Relaxed structures: Na6CSe

In Na6CSe, every Se atom was replaced by S or Te. Each began in the structure of Na6CSe, and the atoms and the lattice relaxed within its symmetry.

Na6CTe (P-6m2), held on the lattice of Na6CSe, relaxed in PBEsol (GPAW):
{"group": "P-6m2", "cell": {"a": 4.861, "c": 8.741}, "sites": [["C", "1a", 0, 0, 0], ["Na", "1e", "2/3", "1/3", 0], ["Na", "1f", "2/3", "1/3", 0.5], ["Na", "2g", 0, 0, 0.2793], ["Na", "2h", "1/3", "2/3", 0.1459], ["Te", "1d", "1/3", "2/3", 0.5]]}
